Crystal record: PtGa2SnO6 (R3)

This crystal was derived from NiIn2SnO6 (R3) by replacing Ni by Pt, then replacing In by Ga.

The geometry is from r2SCAN (our DFT code, 500 eV cutoff) under symmetry constraints. Values from the hybrid HSE06 (our DFT code), PBEsol (our DFT code) and the machine-learned potential MACE-MPA-0 follow a separate relaxation.

Computing times, on virtual CPUs of a shared AMD EPYC server
Method | k-points | One run
r2SCAN (our DFT code) | 7×7×7 | 2 min on 1 CPU
r2SCAN (VASP) | 7×7×7 | not given
PBEsol (our DFT code) | 7×7×7 | 61 s on 1 CPU
MGGAC (VASP) | 7×7×7 | not given
r2SCAN (our DFT code, second run) | 7×7×7 | 53 s on 1 CPU
HSE06 (our DFT code) | 7×7×7 | 1.7 min on 6 CPUs
MACE-MPA-0 | n/a | under 1 s on 1 CPU
One run is the wall time to compute the 10-atom cell from scratch, at fixed geometry with those k-points, plus any analysis of its bands, orbitals and charges, which differs between methods.

Trigonal, R3 (No. 146, hexagonal axes), with a = 5.262 Å, c = 14.012 Å
O 9b (0.2956, 0.3566, 0.2675), 9b (0.3234, 0.0220, 0.1049)
Pt 3a (0, 0, 0.9984)
Ga 3a (0, 0, 0.2108), 3a (0, 0, 0.7068)
Sn 3a (0, 0, 0.4969)

Ga has 6 O at 1.91 to 2.22 Å; Sn has 6 O at 2.07 to 2.12 Å; Pt has 6 O at 2.21 to 2.22 Å.

At 0 K, PBEsol finds it unstable, with imaginary vibration at the zone centre (down to 108i cm⁻¹).

Property | Method and value
Formation energy (eV/atom) | r2SCAN gives −1.326, HSE06 gives −1.130, PBEsol gives −1.246, MACE-MPA-0 gives −1.361
Volume per atom (Å³) | r2SCAN gives 11.20, HSE06 gives 11.18, PBEsol gives 11.31, MACE-MPA-0 gives 11.62
Highest TO phonon at Γ (cm⁻¹) | PBEsol gives 557, MACE-MPA-0 gives 573

It has no band gap in r2SCAN. It has none in HSE06 either.